CeRhZn2In3 (P-4m2)

This crystal was derived from CeRhCd2In3 (P-4m2; itself made from CeRhIn5 by substitution) by replacing Cd by Zn.

Method
Structure relaxed by PBEsol in the program VASP. Relaxed separately: the machine-learned potential MACE-MPA-0.

Computing times, on virtual CPUs of a shared server
Method | k-points | One run
PBEsol (VASP) | 9×9×5 | 2.9 min on 6 CPUs
MACE-MPA-0 | n/a | under 1 s on 1 CPU
One run is the wall time to compute the 7-atom cell from scratch, at fixed geometry with those k-points, plus any analysis of its bands, orbitals and charges, which differs between methods.

The density of states is a broadened average over interpolated bands, and can be 20% or more from the value at the Fermi level itself. The spins were started parallel, and another order may lie lower.

Structure
The crystal is tetragonal (P-4m2). Its primitive cell in JSON:
{"lattice_angstrom": [[0.0, 0.0, 4.5233], [-4.5233, 0.0, 0.0], [0.0, -7.1521, 0.0]], "species": ["Rh", "Zn", "Zn", "In", "In", "In", "Ce"], "fractional": [[0.0, 0.0, 0.5], [0.5, 0.0, 0.3033], [0.0, 0.5, 0.6967], [0.5, 0.5, 0.0], [0.5, 0.0, 0.6894], [0.0, 0.5, 0.3106], [0.0, 0.0, 0.0]]}

Properties
Property | PBEsol | MACE-MPA-0
Formation energy (eV/atom) | −0.336 | −0.359
Spin moment per atom (μB) | 0.08 | n/a
Volume per atom (Å³) | 20.90 | 22.31
Bulk modulus (GPa) | n/a | 68
Density of states at E_F (states/eV per atom) | 1.11 | n/a

It has no band gap in PBEsol, and the states at the Fermi level are mainly Ce f.

Stability
At 0 K, MACE-MPA-0 finds it unstable, with imaginary vibration in a supercell of 56 atoms (down to 28i cm⁻¹).